Relaxed structures: NbW2AlN4

In NbW2AlN4, every Nb atom was replaced by Mo, Ru or Hf. Each began in the structure of NbW2AlN4, and the atoms and the lattice relaxed within its symmetry.

NbW2AlN4 (P3m1), relaxed in LDA (VASP):
{"group": "P3m1", "cell": {"a": 2.99, "c": 11.84}, "sites": [["Al", "1a", 0, 0, 0.9379], ["N", "1a", 0, 0, 0.2578], ["N", "1a", 0, 0, 0.7785], ["N", "1c", "2/3", "1/3", 0.5191], ["N", "1c", "2/3", "1/3", 0.9895], ["Nb", "1a", 0, 0, 0.4227], ["W", "1c", "2/3", "1/3", 0.1627], ["W", "1c", "2/3", "1/3", 0.6816]]}

NbW2AlN4 (P3m1), relaxed in r2SCAN+SOC (our DFT code):
{"group": "P3m1", "cell": {"a": 3.017, "c": 11.904}, "sites": [["Al", "1a", 0, 0, 0.9387], ["N", "1a", 0, 0, 0.2583], ["N", "1a", 0, 0, 0.7782], ["N", "1c", "2/3", "1/3", 0.5213], ["N", "1c", "2/3", "1/3", 0.9869], ["Nb", "1a", 0, 0, 0.4229], ["W", "1c", "2/3", "1/3", 0.1613], ["W", "1c", "2/3", "1/3", 0.6824]]}

NbW2AlN4 (P3m1), relaxed in mBEEF (VASP):
{"group": "P3m1", "cell": {"a": 3.002, "c": 11.865}, "sites": [["Al", "1a", 0, 0, 0.9392], ["N", "1a", 0, 0, 0.2584], ["N", "1a", 0, 0, 0.7787], ["N", "1c", "2/3", "1/3", 0.5203], ["N", "1c", "2/3", "1/3", 0.9872], ["Nb", "1a", 0, 0, 0.4227], ["W", "1c", "2/3", "1/3", 0.1615], ["W", "1c", "2/3", "1/3", 0.682]]}

NbW2AlN4 (P3m1), relaxed in HSE06 (our DFT code):
{"group": "P3m1", "cell": {"a": 3.01, "c": 11.833}, "sites": [["Al", "1a", 0, 0, 0.9391], ["N", "1a", 0, 0, 0.2591], ["N", "1a", 0, 0, 0.7771], ["N", "1c", "2/3", "1/3", 0.5203], ["N", "1c", "2/3", "1/3", 0.9876], ["Nb", "1a", 0, 0, 0.4226], ["W", "1c", "2/3", "1/3", 0.163], ["W", "1c", "2/3", "1/3", 0.6812]]}

MoW2AlN4 (P3m1), relaxed in PBEsol (our DFT code):
{"group": "P3m1", "cell": {"a": 2.953, "c": 11.96}, "sites": [["Al", "1a", 0, 0, 0.9372], ["Mo", "1a", 0, 0, 0.4225], ["N", "1a", 0, 0, 0.2605], ["N", "1a", 0, 0, 0.7797], ["N", "1c", "2/3", "1/3", 0.5157], ["N", "1c", "2/3", "1/3", 0.9926], ["W", "1c", "2/3", "1/3", 0.1627], ["W", "1c", "2/3", "1/3", 0.6792]]}

MoW2AlN4 (P3m1), relaxed in r2SCAN+SOC (our DFT code):
{"group": "P3m1", "cell": {"a": 2.967, "c": 11.972}, "sites": [["Al", "1a", 0, 0, 0.9375], ["Mo", "1a", 0, 0, 0.4231], ["N", "1a", 0, 0, 0.2607], ["N", "1a", 0, 0, 0.78], ["N", "1c", "2/3", "1/3", 0.5168], ["N", "1c", "2/3", "1/3", 0.9903], ["W", "1c", "2/3", "1/3", 0.1618], ["W", "1c", "2/3", "1/3", 0.6799]]}

MoW2AlN4 (P3m1), relaxed in mBEEF (VASP):
{"group": "P3m1", "cell": {"a": 2.952, "c": 11.949}, "sites": [["Al", "1a", 0, 0, 0.9379], ["Mo", "1a", 0, 0, 0.4228], ["N", "1a", 0, 0, 0.2606], ["N", "1a", 0, 0, 0.7805], ["N", "1c", "2/3", "1/3", 0.5165], ["N", "1c", "2/3", "1/3", 0.9904], ["W", "1c", "2/3", "1/3", 0.1616], ["W", "1c", "2/3", "1/3", 0.6797]]}

MoW2AlN4 (P3m1), relaxed in HSE06 (our DFT code):
{"group": "P3m1", "cell": {"a": 2.961, "c": 11.885}, "sites": [["Al", "1a", 0, 0, 0.938], ["Mo", "1a", 0, 0, 0.4228], ["N", "1a", 0, 0, 0.2614], ["N", "1a", 0, 0, 0.7789], ["N", "1c", "2/3", "1/3", 0.5156], ["N", "1c", "2/3", "1/3", 0.9911], ["W", "1c", "2/3", "1/3", 0.1637], ["W", "1c", "2/3", "1/3", 0.6786]]}

RuW2AlN4 (P3m1), relaxed in PBEsol (our DFT code):
{"group": "P3m1", "cell": {"a": 2.961, "c": 11.818}, "sites": [["Al", "1a", 0, 0, 0.9368], ["N", "1a", 0, 0, 0.2651], ["N", "1a", 0, 0, 0.7772], ["N", "1c", "2/3", "1/3", 0.5065], ["N", "1c", "2/3", "1/3", 0.992], ["Ru", "1a", 0, 0, 0.4325], ["W", "1c", "2/3", "1/3", 0.1642], ["W", "1c", "2/3", "1/3", 0.6757]]}

RuW2AlN4 (P3m1), relaxed in r2SCAN+SOC (our DFT code):
{"group": "P3m1", "cell": {"a": 2.986, "c": 11.776}, "sites": [["Al", "1a", 0, 0, 0.937], ["N", "1a", 0, 0, 0.2657], ["N", "1a", 0, 0, 0.777], ["N", "1c", "2/3", "1/3", 0.5057], ["N", "1c", "2/3", "1/3", 0.99], ["Ru", "1a", 0, 0, 0.4353], ["W", "1c", "2/3", "1/3", 0.1639], ["W", "1c", "2/3", "1/3", 0.6755]]}

RuW2AlN4 (P3m1), relaxed in mBEEF (VASP):
{"group": "P3m1", "cell": {"a": 2.976, "c": 11.734}, "sites": [["Al", "1a", 0, 0, 0.9374], ["N", "1a", 0, 0, 0.266], ["N", "1a", 0, 0, 0.7771], ["N", "1c", "2/3", "1/3", 0.5053], ["N", "1c", "2/3", "1/3", 0.9895], ["Ru", "1a", 0, 0, 0.4358], ["W", "1c", "2/3", "1/3", 0.1636], ["W", "1c", "2/3", "1/3", 0.6753]]}

RuW2AlN4 (P3m1), relaxed in HSE06 (our DFT code):
{"group": "P3m1", "cell": {"a": 2.977, "c": 11.707}, "sites": [["Al", "1a", 0, 0, 0.9365], ["N", "1a", 0, 0, 0.2673], ["N", "1a", 0, 0, 0.7759], ["N", "1c", "2/3", "1/3", 0.5046], ["N", "1c", "2/3", "1/3", 0.9905], ["Ru", "1a", 0, 0, 0.437], ["W", "1c", "2/3", "1/3", 0.1642], ["W", "1c", "2/3", "1/3", 0.674]]}

HfW2AlN4 (P3m1), unstable to distortion according to a learned potential, relaxed in PBEsol (our DFT code):
{"group": "P3m1", "cell": {"a": 3.047, "c": 11.868}, "sites": [["Al", "1a", 0, 0, 0.9377], ["Hf", "1a", 0, 0, 0.4278], ["N", "1a", 0, 0, 0.2555], ["N", "1a", 0, 0, 0.7779], ["N", "1c", "2/3", "1/3", 0.5191], ["N", "1c", "2/3", "1/3", 0.9884], ["W", "1c", "2/3", "1/3", 0.1615], ["W", "1c", "2/3", "1/3", 0.6822]]}

HfW2AlN4 (P3m1), unstable to distortion according to a learned potential, relaxed in LDA (VASP):
{"group": "P3m1", "cell": {"a": 3.031, "c": 11.821}, "sites": [["Al", "1a", 0, 0, 0.9375], ["Hf", "1a", 0, 0, 0.4278], ["N", "1a", 0, 0, 0.256], ["N", "1a", 0, 0, 0.7783], ["N", "1c", "2/3", "1/3", 0.5183], ["N", "1c", "2/3", "1/3", 0.9883], ["W", "1c", "2/3", "1/3", 0.1616], ["W", "1c", "2/3", "1/3", 0.6822]]}

HfW2AlN4 (P3m1), unstable to distortion according to a learned potential, relaxed in r2SCAN+SOC (our DFT code):
{"group": "P3m1", "cell": {"a": 3.056, "c": 11.899}, "sites": [["Al", "1a", 0, 0, 0.9377], ["Hf", "1a", 0, 0, 0.4292], ["N", "1a", 0, 0, 0.2573], ["N", "1a", 0, 0, 0.7789], ["N", "1c", "2/3", "1/3", 0.5182], ["N", "1c", "2/3", "1/3", 0.9868], ["W", "1c", "2/3", "1/3", 0.1597], ["W", "1c", "2/3", "1/3", 0.6822]]}

HfW2AlN4 (P3m1), unstable to distortion according to a learned potential, relaxed in mBEEF (VASP):
{"group": "P3m1", "cell": {"a": 3.042, "c": 11.841}, "sites": [["Al", "1a", 0, 0, 0.9387], ["Hf", "1a", 0, 0, 0.4292], ["N", "1a", 0, 0, 0.2579], ["N", "1a", 0, 0, 0.7787], ["N", "1c", "2/3", "1/3", 0.5173], ["N", "1c", "2/3", "1/3", 0.9861], ["W", "1c", "2/3", "1/3", 0.16], ["W", "1c", "2/3", "1/3", 0.6822]]}

HfW2AlN4 (P3m1), unstable to distortion according to a learned potential, relaxed in HSE06 (our DFT code):
{"group": "P3m1", "cell": {"a": 3.047, "c": 11.882}, "sites": [["Al", "1a", 0, 0, 0.9375], ["Hf", "1a", 0, 0, 0.429], ["N", "1a", 0, 0, 0.2573], ["N", "1a", 0, 0, 0.7786], ["N", "1c", "2/3", "1/3", 0.5186], ["N", "1c", "2/3", "1/3", 0.9876], ["W", "1c", "2/3", "1/3", 0.1596], ["W", "1c", "2/3", "1/3", 0.6818]]}

HfW2AlN4 (P3m1), held on the lattice of NbW2AlN4, relaxed in r2SCAN (our DFT code):
{"group": "P3m1", "cell": {"a": 3.017, "c": 11.904}, "sites": [["Al", "1a", 0, 0, 0.9373], ["Hf", "1a", 0, 0, 0.4282], ["N", "1a", 0, 0, 0.2575], ["N", "1a", 0, 0, 0.7798], ["N", "1c", "2/3", "1/3", 0.5195], ["N", "1c", "2/3", "1/3", 0.9869], ["W", "1c", "2/3", "1/3", 0.1585], ["W", "1c", "2/3", "1/3", 0.6823]]}

HfW2AlN4 (P3m1), held on the lattice of NbW2AlN4, relaxed in PBEsol (our DFT code):
{"group": "P3m1", "cell": {"a": 3.004, "c": 11.883}, "sites": [["Al", "1a", 0, 0, 0.9371], ["Hf", "1a", 0, 0, 0.4269], ["N", "1a", 0, 0, 0.2561], ["N", "1a", 0, 0, 0.7791], ["N", "1c", "2/3", "1/3", 0.5201], ["N", "1c", "2/3", "1/3", 0.9887], ["W", "1c", "2/3", "1/3", 0.16], ["W", "1c", "2/3", "1/3", 0.6822]]}

HfW2AlN4 (P3m1), held on the lattice of NbW2AlN4, relaxed in r2SCAN+SOC (our DFT code):
{"group": "P3m1", "cell": {"a": 3.017, "c": 11.903}, "sites": [["Al", "1a", 0, 0, 0.9372], ["Hf", "1a", 0, 0, 0.4284], ["N", "1a", 0, 0, 0.2577], ["N", "1a", 0, 0, 0.7798], ["N", "1c", "2/3", "1/3", 0.5191], ["N", "1c", "2/3", "1/3", 0.987], ["W", "1c", "2/3", "1/3", 0.1586], ["W", "1c", "2/3", "1/3", 0.6822]]}

HfW2AlN4 (P3m1), held on the lattice of NbW2AlN4, relaxed in mBEEF (VASP):
{"group": "P3m1", "cell": {"a": 3.002, "c": 11.863}, "sites": [["Al", "1a", 0, 0, 0.9379], ["Hf", "1a", 0, 0, 0.4282], ["N", "1a", 0, 0, 0.2581], ["N", "1a", 0, 0, 0.7798], ["N", "1c", "2/3", "1/3", 0.5184], ["N", "1c", "2/3", "1/3", 0.9867], ["W", "1c", "2/3", "1/3", 0.1588], ["W", "1c", "2/3", "1/3", 0.6821]]}

HfW2AlN4 (P3m1), held on the lattice of NbW2AlN4, relaxed in HSE06 (our DFT code):
{"group": "P3m1", "cell": {"a": 3.01, "c": 11.834}, "sites": [["Al", "1a", 0, 0, 0.9373], ["Hf", "1a", 0, 0, 0.4282], ["N", "1a", 0, 0, 0.2573], ["N", "1a", 0, 0, 0.7795], ["N", "1c", "2/3", "1/3", 0.5195], ["N", "1c", "2/3", "1/3", 0.9874], ["W", "1c", "2/3", "1/3", 0.1587], ["W", "1c", "2/3", "1/3", 0.6821]]}
